Relaxed structures: InGa2N2As

Films of InGa2N2As with (100) faces were cut to different thicknesses. Each has the bulk's composition, and bare surfaces. Indices refer to the conventional cell of the ordered crystal (Imm2). The in-plane lattice was held at the bulk's, and all atoms relaxed.

InGa2N2As (Imm2), relaxed in r2SCAN:
{"group": "Imm2", "cell": {"a": 3.489, "b": 3.629, "c": 15.126}, "sites": [["As", "2b", 0, 0.5, 0.4038], ["Ga", "2a", 0, 0, 0.3036], ["Ga", "2a", 0, 0, 0.6727], ["In", "2a", 0, 0, 0.0272], ["N", "2b", 0, 0.5, 0.108], ["N", "2b", 0, 0.5, 0.7347]]}

The (100) surface of InGa2N2As (Imm2), 3.4 Å film, relaxed in r2SCAN:
12
Lattice="3.629 0 0 0 15.1259 0 0 0 14.7213" pbc="T T F"
As 0 1.566 4.497
Ga 1.814 2.623 5.554
In 0 14.677 6.101
N 1.814 4.12 6.631
N 1.814 13.853 6.668
Ga 0 4.757 7.048
Ga 1.814 12.32 7.673
N 0 6.29 8.054
N 0 11.683 8.09
In 1.814 7.114 8.62
Ga 0 10.186 9.167
As 1.814 9.128 10.224

The (100) surface of InGa2N2As (Imm2), 3.4 Å film, relaxed in PBEsol:
12
Lattice="3.6263 0 0 0 15.2905 0 0 0 14.7213" pbc="T T F"
As 0 1.576 4.553
Ga 1.813 2.635 5.626
In 0 14.856 6.154
N 1.813 4.152 6.678
N 1.813 14.024 6.705
Ga 0 4.805 7.069
Ga 1.813 12.45 7.652
N 0 6.379 8.016
N 0 11.797 8.044
In 1.813 7.211 8.567
Ga 0 10.281 9.095
As 1.813 9.222 10.168

The (100) surface of InGa2N2As (Imm2), 5.2 Å film, relaxed in r2SCAN:
18
Lattice="3.629 0 0 0 15.1259 0 0 0 16.4426" pbc="T T F"
As 0 1.39 5.899
N 0 5.908 6.566
In 1.814 6.94 6.564
N 0 11.816 6.611
Ga 1.814 2.617 6.748
Ga 1.814 12.543 6.771
N 1.814 3.887 8.221
Ga 0 4.887 8.221
As 1.814 9.078 8.221
Ga 0 10.674 8.221
N 1.814 13.863 8.221
In 0 15.094 8.221
Ga 1.814 2.617 9.694
Ga 1.814 12.543 9.672
N 0 11.816 9.832
N 0 5.908 9.877
In 1.814 6.94 9.879
As 0 1.39 10.543

The (100) surface of InGa2N2As (Imm2), 5.2 Å film, relaxed in PBEsol:
18
Lattice="3.6263 0 0 0 15.2905 0 0 0 16.4426" pbc="T T F"
As 0 1.391 5.901
N 0 5.971 6.566
In 1.813 7.01 6.581
N 0 11.944 6.606
Ga 1.813 2.639 6.765
Ga 1.813 12.685 6.783
N 1.813 3.931 8.221
Ga 0 4.942 8.221
As 1.813 9.175 8.221
Ga 0 10.811 8.221
N 1.813 14.03 8.221
In 0 15.269 8.221
Ga 1.813 2.639 9.678
Ga 1.813 12.685 9.66
N 0 11.944 9.836
N 0 5.971 9.876
In 1.813 7.01 9.861
As 0 1.391 10.542

The (100) surface of InGa2N2As (Imm2), 6.9 Å film, relaxed in r2SCAN:
24
Lattice="3.629 0 0 0 15.1259 0 0 0 18.1639" pbc="T T F"
As 0 1.53 6.101
In 1.814 6.706 6.486
N 0 11.921 6.499
N 0 5.707 6.645
Ga 1.814 12.585 6.746
Ga 1.814 2.653 7.129
As 1.814 8.987 7.726
Ga 0 10.537 7.843
In 0 15.029 8.186
N 1.814 13.786 8.254
Ga 0 4.942 8.396
N 1.814 3.935 8.54
N 0 11.498 9.624
Ga 1.814 12.505 9.768
N 0 6.223 9.91
In 1.814 7.466 9.977
Ga 1.814 2.974 10.321
As 0 1.424 10.438
Ga 0 10.216 11.035
Ga 0 5.022 11.417
N 1.814 13.27 11.519
N 1.814 4.358 11.665
In 0 14.269 11.678
As 1.814 9.093 12.063

The (100) surface of InGa2N2As (Imm2), 6.9 Å film, relaxed in PBEsol:
24
Lattice="3.6263 0 0 0 15.2905 0 0 0 18.1639" pbc="T T F"
As 0 1.538 6.115
In 1.813 6.795 6.529
N 0 12.031 6.497
N 0 5.788 6.659
Ga 1.813 12.709 6.763
Ga 1.813 2.669 7.16
As 1.813 9.088 7.743
Ga 0 10.654 7.848
N 1.813 13.941 8.247
In 0 15.19 8.189
Ga 0 5 8.402
N 1.813 3.986 8.543
N 0 11.631 9.621
Ga 1.813 12.645 9.762
N 0 6.296 9.917
In 1.813 7.544 9.975
Ga 1.813 3.009 10.316
As 0 1.442 10.421
Ga 0 10.314 11.004
Ga 0 5.064 11.401
N 1.813 13.433 11.505
In 0 14.44 11.635
N 1.813 4.385 11.667
As 1.813 9.184 12.049
